Relaxed structures from a DFT study of interstitial Li in Si2CN4 (Aea2)

They can include metastable forms and reference structures, such as a clean host or a free molecule. Learned potentials proposed many of the starting structures, and made any amorphous part.

A periodic cell (C12LiN48Si24, net moment 1 μB), relaxed in HSE06:
85
Lattice="10.9346 0 0 5.4673 -6.963 -7.2743 5.4673 6.963 -7.2743" pbc="T T T"
C 16.413 0.006 -14.35
C 10.935 0.031 -14.295
C 19.099 -0.044 -11.881
C 13.676 0.087 -11.896
N 18.913 1.14 -11.887
N 13.552 1.276 -11.903
N 19.278 -1.231 -11.831
N 13.798 -1.108 -11.833
Si 7.674 -4.156 -9.686
Si 13.146 -4.12 -9.727
Si 10.399 -2.834 -9.713
Si 15.874 -2.789 -9.691
Si 11.467 2.811 -9.72
Si 16.922 2.825 -9.693
Si 8.718 4.111 -9.699
Si 14.197 4.153 -9.681
N 10.824 -1.211 -9.502
C 10.959 -0.019 -9.527
N 11.12 1.17 -9.522
N 16.469 1.214 -9.452
N 16.23 -1.17 -9.381
C 16.365 0.021 -9.438
N 11.631 -3.81 -8.967
N 17.086 -3.778 -8.959
N 8.889 -3.165 -8.957
N 12.978 3.172 -8.95
N 10.24 3.755 -8.956
N 14.357 -3.188 -8.948
N 7.51 3.14 -8.948
N 15.718 3.825 -8.949
Si 6.012 -4.111 -7.273
Si 11.447 -4.139 -7.278
Si 14.183 -2.825 -7.272
Si 8.727 -2.684 -7.28
C 8.208 0.074 -7.33
Si 7.694 2.78 -7.258
Si 13.13 2.811 -7.271
Si 10.4 4.156 -7.291
Si 15.87 4.172 -7.268
N 10.833 5.777 -7.082
N 11.066 -5.765 -7.024
N 5.662 -5.748 -6.994
N 13.77 -1.203 -7.03
C 13.628 -0.013 -7.043
N 13.476 1.177 -6.997
N 5.269 5.81 -6.996
N 8.447 -1.09 -6.887
N 8.122 1.234 -6.75
N 12.975 -3.812 -6.532
N 7.513 -3.701 -6.537
N 15.702 -3.166 -6.529
N 10.25 -3.15 -6.537
N 6.156 3.207 -6.538
N 11.613 3.183 -6.527
N 14.353 3.775 -6.526
N 8.877 3.868 -6.54
Si 13.12 -4.18 -4.853
Si 7.685 -4.056 -4.872
Si 4.908 -2.809 -4.853
Si 10.421 -2.791 -4.867
Si 6.011 2.822 -4.88
Si 11.425 2.838 -4.853
Si 8.735 4.25 -4.872
Li 8.517 1.208 -4.781
Si 14.181 4.108 -4.846
N 5.166 -1.151 -4.596
N 10.885 -1.16 -4.593
C 5.476 0.004 -4.624
C 10.895 0.032 -4.632
N 5.813 1.16 -4.587
N 10.811 1.246 -4.609
N 11.616 -3.776 -4.099
N 6.17 -3.721 -4.106
N 3.415 -3.231 -4.099
N 8.901 -3.097 -4.093
N 12.96 3.117 -4.107
N 7.543 3.211 -4.139
N 4.766 3.727 -4.108
N 10.246 3.86 -4.107
N 8.138 1.191 -2.459
C 8.223 0.003 -2.254
N 2.881 -1.212 -2.188
C 2.722 -0.023 -2.195
N 2.558 1.167 -2.156
N 8.326 -1.176 -2.088

A periodic cell (C12LiN48Si24, charge -1), relaxed in HSE06:
85
Lattice="10.9346 0 0 5.4673 -6.963 -7.2743 5.4673 6.963 -7.2743" pbc="T T T"
C 16.492 -0.056 -14.342
C 10.885 -0.002 -14.343
N 19.076 1.197 -12.099
C 19.133 0.009 -11.999
N 13.866 -1.209 -11.924
C 13.635 -0.032 -11.928
N 13.398 1.144 -11.894
N 19.107 -1.189 -11.764
N 17.057 3.027 -11.364
Li 17.607 -0.403 -10.222
Si 7.63 -4.188 -9.703
Si 13.069 -4.186 -9.735
Si 10.354 -2.797 -9.704
Si 15.804 -2.824 -9.688
Si 11.445 2.849 -9.72
Si 8.658 4.089 -9.681
Si 14.201 4.134 -9.728
Si 16.836 2.617 -9.647
C 10.908 0.019 -9.47
N 11.125 1.196 -9.478
N 10.663 -1.157 -9.427
N 16.097 -1.212 -9.371
N 16.473 1.016 -9.354
N 11.57 -3.771 -8.973
N 17.06 -3.8 -8.963
N 14.324 -3.343 -8.975
N 8.843 -3.199 -8.961
N 7.475 3.051 -8.961
N 12.917 3.286 -8.981
N 10.195 3.758 -8.958
N 15.704 3.767 -8.974
C 15.751 -0.02 -8.926
C 14.509 0.087 -7.863
N 14.097 1.288 -7.574
Si 14.195 -2.666 -7.373
N 14.026 -1.026 -7.373
Si 13.261 2.682 -7.374
Si 11.473 -4.151 -7.297
Si 5.933 -4.141 -7.286
Si 8.7 -2.869 -7.275
Si 7.647 2.772 -7.272
Si 10.448 4.066 -7.28
Si 15.839 4.135 -7.301
N 11.228 -5.832 -7.059
N 5.556 -5.774 -7.041
N 8.366 -1.227 -7.019
C 8.173 -0.043 -6.999
N 10.835 5.717 -7.024
N 16.209 5.771 -7.039
N 7.979 1.139 -6.938
N 11.667 3.035 -6.573
N 7.464 -3.813 -6.539
N 12.94 -3.629 -6.543
N 10.197 -3.284 -6.528
N 15.665 -3.173 -6.532
N 6.142 3.199 -6.537
N 8.905 3.725 -6.544
N 14.322 3.816 -6.53
Si 7.618 -4.171 -4.863
Si 13.113 -4.105 -4.902
Si 10.402 -2.922 -4.851
Si 4.886 -2.794 -4.871
Si 11.462 2.733 -4.882
Si 5.944 2.844 -4.87
Si 8.736 4.106 -4.871
Si 14.141 4.143 -4.866
N 10.826 -1.29 -4.644
N 5.247 -1.159 -4.589
C 10.972 -0.098 -4.641
C 5.376 0.034 -4.631
N 11.112 1.095 -4.581
N 5.511 1.227 -4.611
N 6.111 -3.761 -4.125
N 3.38 -3.181 -4.092
N 8.87 -3.236 -4.124
N 12.964 3.131 -4.11
N 7.47 3.181 -4.131
N 10.248 3.732 -4.122
N 4.74 3.845 -4.117
N 8.503 -1.169 -2.254
C 8.145 -0.028 -2.286
N 7.781 1.111 -2.279
C 2.665 -0.054 -2.17
N 2.556 1.142 -2.17
N 2.772 -1.25 -2.115

A periodic cell (C12LiN48Si24, charge -2, net moment 1 μB), relaxed in HSE06:
85
Lattice="10.9346 0 0 5.4673 -6.963 -7.2743 5.4673 6.963 -7.2743" pbc="T T T"
C 10.943 -0.018 -14.312
C 16.338 0.048 -14.297
N 19.385 -1.132 -11.926
C 13.614 -0.01 -11.851
C 19.08 0.023 -11.934
N 18.767 1.177 -11.907
N 13.77 -1.2 -11.814
N 13.458 1.182 -11.833
Si 7.816 -4.241 -9.758
Si 13.126 -4.142 -9.671
Si 15.932 -2.86 -9.682
Si 10.382 -2.788 -9.687
Si 11.417 2.862 -9.689
Si 16.954 2.853 -9.684
Si 14.18 4.133 -9.676
Si 8.736 4.317 -9.749
N 16.308 -1.204 -9.456
C 10.916 0.032 -9.465
C 16.474 -0.01 -9.473
N 11.048 1.224 -9.463
N 16.629 1.184 -9.453
N 10.808 -1.162 -9.426
N 17.149 -3.88 -8.968
N 11.621 -3.737 -8.927
N 14.391 -3.198 -8.936
N 8.873 -3.112 -8.925
N 12.947 3.187 -8.933
N 7.495 3.325 -8.926
N 15.683 3.747 -8.924
N 10.213 3.813 -8.924
C 8.234 0.017 -7.383
Si 6.015 -4.159 -7.273
Si 11.42 -4.089 -7.259
Si 14.211 -2.817 -7.265
Si 8.668 -2.712 -7.256
Si 7.645 2.792 -7.261
Si 13.102 2.84 -7.257
Si 10.352 4.179 -7.26
Si 15.874 4.11 -7.243
N 13.837 -1.171 -7.054
C 13.643 0.012 -7.052
N 5.614 -5.789 -6.968
N 11.023 -5.723 -7.001
N 13.442 1.195 -7.014
N 5.323 5.756 -7.049
N 10.729 5.82 -6.982
N 7.929 1.168 -6.913
N 8.173 -1.151 -6.821
N 7.52 -3.805 -6.513
N 12.954 -3.752 -6.523
N 15.729 -3.158 -6.524
N 10.218 -3.101 -6.511
N 6.117 3.13 -6.474
N 11.593 3.224 -6.515
N 8.854 3.793 -6.491
N 14.337 3.79 -6.518
Li 6.744 -0.165 -5.567
Si 7.638 -4.135 -4.836
Si 13.093 -4.128 -4.846
Si 10.363 -2.77 -4.833
Si 4.897 -2.735 -4.816
Si 5.907 2.69 -4.773
Si 11.458 2.868 -4.837
Si 8.672 4.118 -4.814
Si 14.201 4.177 -4.843
C 10.924 0.04 -4.585
N 11.149 1.216 -4.599
N 5.201 -1.119 -4.541
N 10.695 -1.137 -4.524
N 5.512 1.117 -4.437
N 6.14 -3.731 -4.085
N 11.589 -3.733 -4.091
N 3.412 -3.269 -4.1
N 8.867 -3.185 -4.075
N 7.469 3.133 -4.068
N 12.931 3.308 -4.099
N 4.772 3.84 -4.09
N 10.206 3.775 -4.08
C 4.835 0.047 -4.048
C 3.591 0.119 -2.97
N 3.159 1.313 -2.675
N 3.126 -1.002 -2.476
N 8.352 -1.189 -2.149
C 8.183 -0.001 -2.143
N 8.017 1.186 -2.085

A periodic cell (C12LiN48Si24, charge -3), relaxed in HSE06:
85
Lattice="10.9346 0 0 5.4673 -6.963 -7.2743 5.4673 6.963 -7.2743" pbc="T T T"
C 10.897 0.02 -14.29
C 17.143 -0.08 -13.756
C 18.317 -0.079 -12.599
N 18.718 -1.233 -12.075
N 18.708 1.058 -12.078
C 13.657 0.02 -11.871
N 13.401 1.194 -11.852
N 13.893 -1.154 -11.841
Li 17.735 -0.221 -10.434
Si 7.648 -4.173 -9.671
Si 13.079 -4.126 -9.709
Si 10.359 -2.78 -9.685
Si 15.841 -2.779 -9.661
Si 11.438 2.902 -9.67
Si 8.697 4.086 -9.661
Si 14.211 4.16 -9.686
Si 16.87 2.671 -9.609
C 10.891 0.055 -9.45
N 11.083 1.239 -9.474
N 16.195 -1.165 -9.389
N 10.684 -1.13 -9.384
N 16.516 1.073 -9.312
N 14.341 -3.278 -8.952
N 12.936 3.288 -8.952
N 11.573 -3.773 -8.942
N 17.074 -3.785 -8.926
N 8.853 -3.172 -8.926
C 15.825 0.011 -8.92
N 7.502 3.1 -8.899
N 15.722 3.813 -8.941
N 10.236 3.851 -8.893
C 14.571 0.105 -7.866
N 14.146 1.305 -7.609
N 14.09 -0.997 -7.354
Si 5.954 -4.113 -7.25
Si 14.204 -2.641 -7.329
Si 13.28 2.675 -7.343
Si 15.851 4.142 -7.261
Si 11.516 -4.245 -7.236
Si 8.739 -2.85 -7.239
Si 7.711 2.839 -7.217
Si 10.574 4.237 -7.186
N 11.353 -5.869 -6.955
N 5.594 -5.754 -6.983
N 8.418 -1.187 -6.985
C 8.235 0.002 -6.962
N 5.272 5.795 -7.004
N 8.056 1.189 -6.89
N 11.108 5.741 -6.794
N 11.688 2.975 -6.555
N 7.477 -3.766 -6.498
N 12.962 -3.566 -6.51
N 10.221 -3.301 -6.498
N 15.688 -3.151 -6.501
N 6.18 3.237 -6.497
N 8.96 3.814 -6.505
N 14.361 3.771 -6.509
Si 13.069 -4.234 -4.902
Si 11.481 2.755 -4.854
Si 14.017 4.262 -4.888
Si 7.631 -4.117 -4.821
Si 10.42 -2.902 -4.832
Si 4.856 -2.797 -4.831
Si 5.913 2.91 -4.83
Si 8.763 4.158 -4.835
N 10.798 -1.249 -4.673
N 5.137 -1.12 -4.564
C 10.951 -0.062 -4.612
C 5.33 0.068 -4.6
N 5.526 1.257 -4.584
N 11.09 1.126 -4.495
N 6.131 -3.698 -4.081
N 3.393 -3.304 -4.055
N 8.881 -3.186 -4.088
N 12.983 3.102 -4.072
N 7.458 3.255 -4.103
N 10.258 3.746 -4.081
N 4.69 3.921 -4.109
N 11.596 -3.844 -4.021
C 8.174 0.012 -2.269
N 7.891 1.172 -2.311
N 2.771 -1.235 -2.218
N 8.469 -1.147 -2.207
C 2.678 -0.039 -2.167
N 2.561 1.156 -2.08

A periodic cell (C12LiN48Si24, charge -5), relaxed in HSE06:
85
Lattice="10.9346 0 0 5.4673 -6.963 -7.2743 5.4673 6.963 -7.2743" pbc="T T T"
C 10.84 0.004 -14.331
N 13.838 -1.205 -12.001
N 19.286 -1.212 -11.851
C 13.626 -0.032 -11.945
C 19.142 -0.014 -11.871
N 13.382 1.136 -11.833
N 19.013 1.185 -11.838
Si 13.257 -4.263 -9.754
Si 14.25 4.276 -9.766
Si 10.454 -2.858 -9.674
Si 15.913 -2.839 -9.671
Si 11.525 2.834 -9.707
Si 16.975 2.868 -9.699
Si 8.81 4.241 -9.662
Si 7.818 -4.243 -9.595
N 10.934 -1.216 -9.56
C 11.103 -0.029 -9.534
C 16.465 0.002 -9.464
N 11.303 1.153 -9.487
N 16.631 1.19 -9.524
N 16.287 -1.185 -9.367
N 11.69 -3.845 -8.971
N 17.148 -3.831 -8.938
N 14.372 -3.159 -8.942
N 8.896 -3.002 -8.91
N 7.546 3.225 -8.929
N 13.002 3.3 -8.933
N 10.264 3.649 -8.931
N 15.712 3.748 -8.928
N 10.619 -5.746 -7.265
Si 6.02 -4.167 -7.27
Si 11.294 -4.242 -7.304
Si 14.144 -2.879 -7.275
Si 13.088 2.849 -7.266
Si 15.823 4.142 -7.269
Si 10.374 4.199 -7.278
Si 8.649 -2.625 -7.182
Si 7.638 2.717 -7.231
N 10.511 5.854 -7.199
C 13.614 -0.025 -7.073
N 13.456 1.167 -7.123
N 5.657 -5.799 -6.997
N 13.788 -1.214 -6.993
N 16.014 5.81 -7.046
N 7.728 1.098 -6.905
N 7.955 -1.209 -6.673
N 7.539 -3.872 -6.541
N 12.916 -3.864 -6.536
N 15.675 -3.252 -6.547
N 10.24 -3.038 -6.519
N 11.606 3.195 -6.459
N 6.157 3.325 -6.518
N 8.909 3.651 -6.498
N 14.339 3.73 -6.476
C 7.399 -0.058 -6.394
C 6.142 -0.039 -5.289
Si 7.684 -4.172 -4.862
Si 5.025 -2.719 -4.913
N 5.514 -1.133 -4.9
Si 6.025 2.764 -4.889
Si 8.752 4.105 -4.859
Si 13.165 -4.105 -4.842
Si 10.4 -2.684 -4.817
N 5.707 1.112 -4.791
Si 11.392 2.677 -4.752
Si 14.166 4.067 -4.789
N 10.651 -1.114 -4.409
N 10.858 1.182 -4.366
N 6.173 -3.766 -4.108
N 11.661 -3.717 -4.094
N 8.928 -3.311 -4.101
N 3.474 -3.096 -4.117
N 7.483 3.254 -4.098
N 4.758 3.69 -4.068
N 10.276 3.878 -4.081
C 10.286 0.063 -3.989
N 12.983 3.071 -4.035
Li 4.219 0.111 -3.763
C 9.029 0.088 -2.902
N 8.547 1.253 -2.573
N 8.584 -1.052 -2.425
N 3.229 -1.059 -2.18
N 2.997 1.219 -2.005
C 3.509 0.082 -1.573
C 4.673 0.062 -0.38

A periodic cell (C12LiN48Si24, charge -4, net moment 1 μB), relaxed in HSE06:
85
Lattice="10.9346 0 0 5.4673 -6.963 -7.2743 5.4673 6.963 -7.2743" pbc="T T T"
C 21.251 0.044 -13.758
C 20.011 0.084 -12.649
N 19.577 1.269 -12.311
N 19.574 -1.056 -12.176
N 13.894 -1.166 -11.851
C 13.71 0.02 -11.879
N 13.512 1.203 -11.828
Si 13.127 -4.092 -9.704
Si 15.937 -2.882 -9.66
Si 10.379 -2.78 -9.706
Si 16.98 2.804 -9.717
Si 11.481 2.864 -9.718
Si 14.253 4.165 -9.71
Si 7.764 -4.302 -9.611
Si 8.726 4.285 -9.645
N 10.711 -1.128 -9.483
C 10.965 0.039 -9.526
C 16.45 -0.034 -9.457
N 11.245 1.202 -9.512
N 16.317 -1.227 -9.428
N 16.565 1.164 -9.422
N 11.657 -3.651 -8.977
N 14.386 -3.186 -8.952
N 7.539 3.16 -8.964
N 13.005 3.233 -8.97
N 10.244 3.725 -8.971
N 15.761 3.803 -8.96
N 17.1 -3.889 -8.91
N 8.873 -3.091 -8.944
N 10.534 -5.64 -7.444
Si 11.32 -4.241 -7.349
Si 14.139 -2.851 -7.274
Si 8.716 -2.821 -7.262
Si 7.693 2.865 -7.284
Si 13.101 2.859 -7.286
Si 15.86 4.226 -7.252
Si 10.383 4.357 -7.35
N 10.604 5.971 -7.284
Si 5.926 -4.275 -7.21
N 13.779 -1.186 -7.076
C 13.547 -0.008 -7.105
N 13.301 1.167 -7.102
N 8.295 -1.181 -6.957
C 8.159 0.011 -7.02
N 8.011 1.202 -7.025
N 16.136 5.853 -7.016
N 5.513 -5.839 -6.857
N 12.891 -3.808 -6.582
N 7.484 -3.79 -6.516
N 10.251 -3.095 -6.524
N 15.683 -3.131 -6.535
N 6.185 3.249 -6.529
N 11.632 3.345 -6.526
N 14.395 3.652 -6.53
N 8.927 3.768 -6.508
Si 13.288 -4.271 -4.935
Si 7.689 -4.121 -4.856
Si 4.899 -2.796 -4.851
Si 10.5 -2.843 -4.859
Si 6.013 2.871 -4.862
Si 11.541 2.884 -4.861
Si 8.786 4.151 -4.857
Si 14.233 4.257 -4.894
N 5.684 1.216 -4.658
N 11.169 1.196 -4.708
N 5.3 -1.151 -4.609
C 5.482 0.033 -4.645
C 11.035 0.002 -4.638
N 10.885 -1.192 -4.534
N 11.691 -3.894 -4.14
N 6.182 -3.717 -4.112
N 8.95 -3.18 -4.108
N 3.392 -3.103 -4.091
N 7.539 3.211 -4.113
N 13.029 3.233 -4.056
N 4.792 3.787 -4.093
N 10.274 3.759 -4.07
N 8.435 -1.146 -2.238
C 8.2 0.031 -2.228
N 7.978 1.209 -2.204
N 2.687 1.141 -1.883
N 2.892 -1.174 -1.8
C 3.439 0.056 -1.487
Li 1.276 -0.163 -0.961
C 4.602 0.127 -0.536

A periodic cell (C12LiN48Si24, charge +1), relaxed in DD-RSH-CAM:
85
Lattice="10.9346 0 0 5.4673 -6.963 -7.2743 5.4673 6.963 -7.2743" pbc="T T T"
C 16.404 0.02 -14.366
C 10.941 0.016 -14.319
N 19.295 -1.205 -11.864
N 13.805 -1.112 -11.879
C 19.107 -0.027 -11.914
C 13.666 0.075 -11.913
N 18.915 1.15 -11.923
N 13.527 1.255 -11.902
Si 7.657 -4.176 -9.697
Si 13.144 -4.115 -9.711
Si 10.397 -2.821 -9.706
Si 15.874 -2.803 -9.684
Si 11.469 2.815 -9.702
Si 16.929 2.813 -9.679
Si 8.729 4.119 -9.69
Si 14.203 4.149 -9.674
N 10.735 -1.182 -9.495
C 10.938 -0.006 -9.521
C 16.39 0.005 -9.465
N 11.14 1.168 -9.507
N 16.227 -1.175 -9.435
N 16.553 1.186 -9.447
N 11.642 -3.765 -8.954
N 17.094 -3.769 -8.94
N 8.896 -3.221 -8.948
N 14.365 -3.201 -8.934
N 7.515 3.152 -8.922
N 12.971 3.203 -8.934
N 10.236 3.747 -8.936
N 15.71 3.783 -8.931
Si 5.998 -4.131 -7.265
Si 11.466 -4.131 -7.277
Si 8.737 -2.806 -7.294
Si 14.193 -2.808 -7.265
Si 13.126 2.817 -7.263
Si 10.404 4.171 -7.282
Si 15.863 4.168 -7.261
Si 7.674 2.836 -7.245
N 11.124 -5.766 -7.07
N 13.845 -1.171 -7.06
N 8.415 -1.125 -7.137
C 13.643 0.002 -7.062
N 10.753 5.807 -7.078
N 5.693 -5.775 -7.021
C 8.234 0.036 -7.014
N 13.432 1.176 -7.018
N 16.189 5.808 -7.028
N 8.077 1.218 -6.777
N 12.965 -3.756 -6.511
N 7.496 -3.695 -6.51
N 10.236 -3.175 -6.518
N 15.696 -3.195 -6.51
N 6.16 3.215 -6.514
N 11.623 3.224 -6.514
N 8.896 3.813 -6.511
N 14.362 3.756 -6.511
Si 5.99 2.823 -4.857
Si 11.431 2.846 -4.854
Si 8.732 4.246 -4.856
Si 13.131 -4.167 -4.847
Si 7.676 -4.078 -4.846
Si 4.916 -2.814 -4.842
Si 10.422 -2.815 -4.845
Si 14.179 4.128 -4.844
C 10.867 0.03 -4.673
N 10.821 1.24 -4.659
N 5.206 -1.154 -4.628
N 10.805 -1.154 -4.645
C 5.479 0.002 -4.646
N 5.788 1.159 -4.623
Li 8.592 1.384 -4.627
N 11.634 -3.76 -4.075
N 6.173 -3.72 -4.085
N 3.427 -3.231 -4.082
N 8.903 -3.122 -4.085
N 7.535 3.205 -4.131
N 12.95 3.154 -4.099
N 4.757 3.734 -4.091
N 10.224 3.816 -4.09
N 8.112 1.19 -2.48
C 8.238 0.008 -2.277
N 2.89 -1.211 -2.189
C 2.71 -0.033 -2.218
N 2.523 1.146 -2.212
N 8.386 -1.159 -2.13

A periodic cell (C12LiN48Si24, net moment 1 μB), relaxed in DD-RSH-CAM:
85
Lattice="10.9346 0 0 5.4673 -6.963 -7.2743 5.4673 6.963 -7.2743" pbc="T T T"
C 16.417 0.011 -14.366
C 10.93 0.026 -14.327
N 19.313 -1.198 -11.87
N 13.826 -1.115 -11.862
C 19.113 -0.023 -11.909
C 13.662 0.069 -11.909
N 13.495 1.245 -11.91
N 18.91 1.152 -11.914
Si 7.672 -4.146 -9.678
Si 13.144 -4.124 -9.714
Si 10.397 -2.821 -9.699
Si 15.873 -2.796 -9.682
Si 11.463 2.818 -9.701
Si 16.93 2.823 -9.682
Si 8.72 4.125 -9.684
Si 14.2 4.139 -9.675
N 10.779 -1.187 -9.509
C 10.948 -0.007 -9.528
C 16.381 0.014 -9.464
N 11.136 1.171 -9.523
N 16.535 1.195 -9.469
N 16.205 -1.165 -9.424
N 11.641 -3.774 -8.951
N 17.096 -3.756 -8.938
N 8.896 -3.178 -8.938
N 14.366 -3.21 -8.932
N 7.504 3.17 -8.927
N 12.966 3.196 -8.929
N 10.232 3.751 -8.934
N 15.706 3.785 -8.928
Si 6.01 -4.118 -7.262
Si 11.451 -4.13 -7.271
Si 14.187 -2.82 -7.264
Si 8.724 -2.697 -7.265
C 8.198 0.055 -7.326
Si 13.13 2.817 -7.259
Si 10.402 4.159 -7.274
Si 15.87 4.167 -7.259
Si 7.691 2.778 -7.247
N 11.116 -5.772 -7.061
N 13.822 -1.182 -7.061
C 13.64 -0.005 -7.065
N 10.792 5.793 -7.087
N 5.679 -5.765 -7.03
N 13.453 1.173 -7.024
N 16.176 5.817 -7.036
N 8.451 -1.102 -6.884
N 8.095 1.22 -6.763
N 12.964 -3.773 -6.512
N 7.503 -3.702 -6.517
N 10.238 -3.178 -6.515
N 15.694 -3.19 -6.51
N 6.165 3.23 -6.515
N 11.625 3.208 -6.505
N 8.891 3.835 -6.518
N 14.364 3.757 -6.506
Si 7.673 -4.074 -4.858
Si 10.415 -2.807 -4.853
Si 6.003 2.825 -4.866
Si 8.733 4.231 -4.86
Si 13.127 -4.162 -4.843
Si 4.914 -2.808 -4.843
Li 8.489 1.195 -4.817
Si 11.431 2.839 -4.84
Si 14.186 4.127 -4.837
N 10.837 -1.163 -4.602
N 5.176 -1.145 -4.626
C 5.471 0.006 -4.644
C 10.894 0.02 -4.645
N 5.788 1.16 -4.609
N 10.865 1.228 -4.631
N 11.629 -3.76 -4.081
N 6.172 -3.711 -4.082
N 3.426 -3.228 -4.078
N 8.906 -3.146 -4.076
N 7.531 3.21 -4.121
N 12.955 3.162 -4.089
N 4.762 3.73 -4.09
N 10.229 3.822 -4.086
N 8.097 1.179 -2.451
C 8.226 -0.003 -2.271
N 2.911 -1.19 -2.202
C 2.725 -0.012 -2.214
N 2.536 1.167 -2.191
N 8.37 -1.173 -2.134

A periodic cell (C12LiN48Si24, charge -1), relaxed in DD-RSH-CAM:
85
Lattice="10.9346 0 0 5.4673 -6.963 -7.2743 5.4673 6.963 -7.2743" pbc="T T T"
C 16.474 -0.052 -14.363
C 10.903 -0.004 -14.354
N 13.861 -1.198 -11.95
C 13.639 -0.027 -11.953
C 19.129 -0.005 -11.997
N 18.991 1.175 -12.04
N 13.413 1.144 -11.927
N 19.167 -1.199 -11.816
Li 17.517 -0.31 -10.299
Si 7.63 -4.184 -9.692
Si 13.088 -4.178 -9.719
Si 10.365 -2.82 -9.702
Si 15.81 -2.794 -9.675
Si 11.444 2.825 -9.71
Si 8.667 4.09 -9.676
Si 14.181 4.133 -9.713
Si 16.821 2.647 -9.629
N 10.667 -1.171 -9.48
C 10.912 -0.002 -9.502
N 11.133 1.168 -9.5
N 16.085 -1.172 -9.4
N 16.434 1.054 -9.357
N 11.59 -3.766 -8.954
N 14.339 -3.334 -8.958
N 12.911 3.266 -8.964
N 15.683 3.779 -8.953
N 17.074 -3.763 -8.946
N 8.865 -3.227 -8.946
C 15.736 0.009 -8.934
N 7.46 3.09 -8.944
N 10.19 3.724 -8.941
C 14.5 0.079 -7.848
N 14.042 1.251 -7.551
N 14.075 -1.047 -7.359
Si 13.259 2.673 -7.358
Si 11.469 -4.154 -7.282
Si 5.947 -4.141 -7.28
Si 8.705 -2.862 -7.27
Si 14.202 -2.688 -7.349
Si 7.647 2.778 -7.266
Si 10.447 4.068 -7.273
Si 15.841 4.14 -7.284
N 5.622 -5.79 -7.072
N 11.205 -5.835 -7.07
N 8.387 -1.212 -7.058
N 10.815 5.729 -7.061
C 8.182 -0.037 -7.044
N 7.978 1.136 -6.998
N 16.182 5.783 -7.036
N 11.673 3.067 -6.551
N 7.464 -3.785 -6.521
N 12.935 -3.649 -6.519
N 10.198 -3.275 -6.513
N 15.665 -3.213 -6.512
N 6.15 3.208 -6.52
N 8.914 3.711 -6.527
N 14.339 3.781 -6.513
Si 7.627 -4.168 -4.853
Si 13.103 -4.111 -4.876
Si 4.891 -2.817 -4.86
Si 11.46 2.748 -4.868
Si 5.964 2.82 -4.861
Si 8.737 4.114 -4.861
Si 14.153 4.118 -4.858
Si 10.394 -2.899 -4.839
C 10.948 -0.078 -4.653
C 5.404 0.006 -4.658
N 10.774 -1.258 -4.644
N 5.234 -1.174 -4.616
N 11.112 1.105 -4.611
N 5.586 1.185 -4.645
N 11.588 -3.89 -4.066
N 6.123 -3.768 -4.107
N 3.393 -3.213 -4.076
N 8.876 -3.244 -4.102
N 12.958 3.144 -4.092
N 7.474 3.196 -4.111
N 10.243 3.739 -4.103
N 4.737 3.782 -4.102
N 8.437 -1.177 -2.267
C 8.136 -0.027 -2.288
N 7.829 1.122 -2.275
N 2.833 -1.233 -2.158
C 2.671 -0.051 -2.198
N 2.508 1.132 -2.19

A periodic cell (C12LiN48Si24, charge -2, net moment 1 μB), relaxed in DD-RSH-CAM:
85
Lattice="10.9346 0 0 5.4673 -6.963 -7.2743 5.4673 6.963 -7.2743" pbc="T T T"
C 10.933 -0.012 -14.329
C 16.348 0.038 -14.32
C 19.08 0.024 -11.951
N 19.373 -1.127 -11.944
C 13.618 -0.008 -11.875
N 13.433 1.172 -11.857
N 18.778 1.174 -11.931
N 13.803 -1.188 -11.846
Si 7.82 -4.245 -9.752
Si 13.123 -4.142 -9.662
Si 15.926 -2.856 -9.671
Si 10.383 -2.782 -9.671
Si 11.429 2.863 -9.68
Si 16.955 2.851 -9.673
Si 14.188 4.137 -9.667
Si 8.745 4.299 -9.734
N 16.274 -1.191 -9.468
C 10.928 0.035 -9.476
C 16.463 -0.009 -9.492
N 11.101 1.214 -9.478
N 16.641 1.174 -9.485
N 10.777 -1.146 -9.438
N 17.157 -3.853 -8.95
N 11.628 -3.72 -8.909
N 14.392 -3.214 -8.918
N 8.887 -3.135 -8.907
N 12.946 3.214 -8.916
N 7.495 3.312 -8.909
N 15.682 3.737 -8.906
N 10.213 3.783 -8.906
C 8.254 0.025 -7.37
Si 6.013 -4.153 -7.261
Si 14.211 -2.812 -7.254
Si 11.426 -4.098 -7.248
Si 8.673 -2.72 -7.245
Si 7.641 2.785 -7.244
Si 13.107 2.841 -7.247
Si 15.874 4.119 -7.232
Si 10.353 4.17 -7.25
N 13.858 -1.158 -7.078
C 13.648 0.015 -7.074
N 16.216 5.774 -7.059
N 5.635 -5.794 -7.002
N 11.071 -5.746 -7.031
N 13.431 1.188 -7.044
N 10.705 5.821 -7.007
N 7.866 1.152 -6.91
N 8.194 -1.151 -6.841
N 7.508 -3.786 -6.495
N 12.95 -3.733 -6.503
N 15.72 -3.166 -6.501
N 10.212 -3.135 -6.492
N 6.125 3.163 -6.453
N 11.604 3.235 -6.5
N 8.865 3.767 -6.475
N 14.347 3.773 -6.499
Li 6.699 -0.133 -5.599
Si 7.639 -4.134 -4.826
Si 13.105 -4.126 -4.833
Si 10.372 -2.778 -4.824
Si 4.899 -2.724 -4.799
Si 5.895 2.706 -4.761
Si 11.456 2.861 -4.828
Si 8.675 4.119 -4.808
Si 14.191 4.181 -4.832
N 5.177 -1.1 -4.553
N 10.69 -1.135 -4.566
C 10.928 0.034 -4.612
N 11.161 1.202 -4.619
N 5.484 1.134 -4.446
N 6.152 -3.71 -4.067
N 11.606 -3.721 -4.073
N 3.425 -3.279 -4.081
N 8.881 -3.204 -4.06
C 4.819 0.063 -4.06
N 7.459 3.157 -4.052
N 12.927 3.307 -4.087
N 4.754 3.838 -4.068
N 10.2 3.757 -4.062
C 3.576 0.111 -2.966
N 3.113 1.286 -2.669
N 3.165 -1.026 -2.479
N 8.389 -1.176 -2.178
C 8.19 0 -2.173
N 7.996 1.175 -2.126
